Relaxed structures: TaNb2Mo2Si10

One point defect at a time was put into TaNb2Mo2Si10: Nb vacancy; Nb-on-Mo antisite. The perfect cell has 45 atoms. Its lattice was held, and the atoms relaxed.

TaNb2Mo2Si10 (Fmmm), relaxed in r2SCAN+rVV10:
{"group": "Fmmm", "cell": {"a": 4.588, "b": 8.015, "c": 22.891}, "sites": [["Mo", "8i", 0, 0, 0.0995], ["Nb", "8i", 0, 0, 0.3002], ["Si", "8h", 0, 0.1666, 0], ["Si", "16m", 0, 0.1665, 0.4001], ["Si", "16m", 0, 0.1669, 0.1988], ["Ta", "4b", 0, 0, 0.5]]}

A neutral Nb vacancy in TaNb2Mo2Si10 (Fmmm), 45-atom cell, relaxed in r2SCAN:
{"group": "Fmm2", "cell": {"a": 8.023, "b": 13.792, "c": 22.933}, "sites": [["Mo", "4a", 0, 0, 0.0996], ["Mo", "4a", 0, 0, 0.9013], ["Mo", "8c", 0, 0.1663, 0.4013], ["Mo", "8c", 0, 0.167, 0.5982], ["Nb", "4a", 0, 0, 0.2993], ["Nb", "8c", 0, 0.1665, 0.8007], ["Nb", "8c", 0, 0.1665, 0.1996], ["Si", "8d", 0.161, 0, 0.1984], ["Si", "8d", 0.1622, 0, 0.798], ["Si", "8d", 0.1626, 0, 0.6045], ["Si", "8d", 0.1669, 0, 0.0007], ["Si", "8d", 0.1671, 0, 0.3995], ["Si", "16e", 0.1634, 0.1611, 0.6986], ["Si", "16e", 0.167, 0.1673, 0.3014], ["Si", "16e", 0.167, 0.1662, 0.8998], ["Si", "16e", 0.1673, 0.1663, 0.5001], ["Si", "16e", 0.1678, 0.1677, 0.0997], ["Ta", "4a", 0, 0, 0.5006], ["Ta", "8c", 0, 0.1668, 0.9997]]}

A neutral Nb vacancy in TaNb2Mo2Si10 (Fmmm), 45-atom cell, relaxed in PBEsol:
{"group": "Fmm2", "cell": {"a": 8.024, "b": 13.728, "c": 22.834}, "sites": [["Mo", "4a", 0, 0, 0.0996], ["Mo", "4a", 0, 0, 0.9012], ["Mo", "8c", 0, 0.1665, 0.4012], ["Mo", "8c", 0, 0.1671, 0.5982], ["Nb", "4a", 0, 0, 0.2993], ["Nb", "8c", 0, 0.1666, 0.8008], ["Nb", "8c", 0, 0.1668, 0.1996], ["Si", "8d", 0.1608, 0, 0.1987], ["Si", "8d", 0.1622, 0, 0.7972], ["Si", "8d", 0.1623, 0, 0.6047], ["Si", "8d", 0.1671, 0, 0.0008], ["Si", "8d", 0.1673, 0, 0.3994], ["Si", "16e", 0.1633, 0.1609, 0.6988], ["Si", "16e", 0.1671, 0.1673, 0.3013], ["Si", "16e", 0.1671, 0.1661, 0.8998], ["Si", "16e", 0.1673, 0.1663, 0.5001], ["Si", "16e", 0.1679, 0.1677, 0.0998], ["Ta", "4a", 0, 0, 0.5006], ["Ta", "8c", 0, 0.1668, 0.9998]]}

A neutral Nb vacancy in TaNb2Mo2Si10 (Fmmm), 45-atom cell, relaxed in r2SCAN+rVV10:
{"group": "Fmm2", "cell": {"a": 8.015, "b": 13.765, "c": 22.891}, "sites": [["Mo", "4a", 0, 0, 0.0996], ["Mo", "4a", 0, 0, 0.9013], ["Mo", "8c", 0, 0.1664, 0.4013], ["Mo", "8c", 0, 0.167, 0.5982], ["Nb", "4a", 0, 0, 0.2993], ["Nb", "8c", 0, 0.1665, 0.8007], ["Nb", "8c", 0, "1/6", 0.1996], ["Si", "8d", 0.1612, 0, 0.1985], ["Si", "8d", 0.1623, 0, 0.7978], ["Si", "8d", 0.1626, 0, 0.6046], ["Si", "8d", 0.167, 0, 0.0007], ["Si", "8d", 0.1672, 0, 0.3995], ["Si", "16e", 0.1634, 0.1608, 0.6986], ["Si", "16e", 0.1671, 0.1673, 0.3014], ["Si", "16e", 0.1671, 0.1662, 0.8998], ["Si", "16e", 0.1674, 0.1663, 0.5001], ["Si", "16e", 0.1679, 0.1677, 0.0997], ["Ta", "4a", 0, 0, 0.5007], ["Ta", "8c", 0, 0.1668, 0.9997]]}

A neutral Nb-on-Mo antisite in TaNb2Mo2Si10 (Fmmm), 45-atom cell, relaxed in r2SCAN:
{"group": "Fmm2", "cell": {"a": 8.023, "b": 13.792, "c": 22.933}, "sites": [["Mo", "4a", 0, 0, 0.5668], ["Mo", "8c", 0, 0.1666, 0.2661], ["Mo", "8c", 0, 0.167, 0.0673], ["Nb", "4a", 0, 0, 0.367], ["Nb", "4a", 0, 0, 0.766], ["Nb", "4a", 0, 0, 0.9673], ["Nb", "8c", 0, 0.1664, 0.8665], ["Nb", "8c", 0, 0.167, 0.4668], ["Si", "8d", 0.1651, 0, 0.2666], ["Si", "8d", 0.1666, 0, 0.0667], ["Si", "8d", 0.167, 0, 0.4678], ["Si", "8d", 0.168, 0, 0.6653], ["Si", "8d", 0.1683, 0, 0.867], ["Si", "16e", 0.1664, 0.1667, 0.1666], ["Si", "16e", 0.1667, 0.1667, 0.3655], ["Si", "16e", 0.1667, 0.1665, 0.5666], ["Si", "16e", 0.167, 0.1665, 0.968], ["Si", "16e", 0.1677, 0.1684, 0.7666], ["Ta", "4a", 0, 0, 0.1663], ["Ta", "8c", 0, 0.1663, 0.6667]]}

A neutral Nb-on-Mo antisite in TaNb2Mo2Si10 (Fmmm), 45-atom cell, relaxed in PBEsol:
{"group": "Fmm2", "cell": {"a": 8.024, "b": 13.728, "c": 22.834}, "sites": [["Mo", "4a", 0, 0, 0.5668], ["Mo", "8c", 0, 0.1667, 0.2661], ["Mo", "8c", 0, 0.167, 0.0673], ["Nb", "4a", 0, 0, 0.3669], ["Nb", "4a", 0, 0, 0.766], ["Nb", "4a", 0, 0, 0.9673], ["Nb", "8c", 0, 0.1664, 0.8665], ["Nb", "8c", 0, 0.167, 0.4668], ["Si", "8d", 0.1654, 0, 0.2667], ["Si", "8d", 0.1667, 0, 0.0666], ["Si", "8d", 0.167, 0, 0.4677], ["Si", "8d", 0.168, 0, 0.6654], ["Si", "8d", 0.1683, 0, 0.8669], ["Si", "16e", 0.1665, 0.1666, 0.1666], ["Si", "16e", 0.1667, 0.1667, 0.3656], ["Si", "16e", 0.1668, 0.1666, 0.5665], ["Si", "16e", 0.167, 0.1665, 0.9678], ["Si", "16e", 0.1677, 0.1682, 0.7667], ["Ta", "4a", 0, 0, 0.1663], ["Ta", "8c", 0, 0.1664, 0.6666]]}

A neutral Nb-on-Mo antisite in TaNb2Mo2Si10 (Fmmm), 45-atom cell, relaxed in r2SCAN+rVV10:
{"group": "Fmm2", "cell": {"a": 8.015, "b": 13.765, "c": 22.891}, "sites": [["Mo", "4a", 0, 0, 0.5668], ["Mo", "8c", 0, 0.1666, 0.2661], ["Mo", "8c", 0, 0.167, 0.0673], ["Nb", "4a", 0, 0, 0.367], ["Nb", "4a", 0, 0, 0.766], ["Nb", "4a", 0, 0, 0.9673], ["Nb", "8c", 0, 0.1664, 0.8665], ["Nb", "8c", 0, 0.167, 0.4668], ["Si", "8d", 0.1652, 0, 0.2666], ["Si", "8d", 0.1667, 0, 0.0667], ["Si", "8d", 0.1671, 0, 0.4678], ["Si", "8d", 0.1681, 0, 0.6653], ["Si", "8d", 0.1685, 0, 0.867], ["Si", "16e", 0.1665, 0.1667, 0.1666], ["Si", "16e", 0.1668, 0.1667, 0.3655], ["Si", "16e", 0.1668, 0.1665, 0.5666], ["Si", "16e", 0.1671, 0.1665, 0.968], ["Si", "16e", 0.1678, 0.1684, 0.7666], ["Ta", "4a", 0, 0, 0.1663], ["Ta", "8c", 0, 0.1663, 0.6667]]}
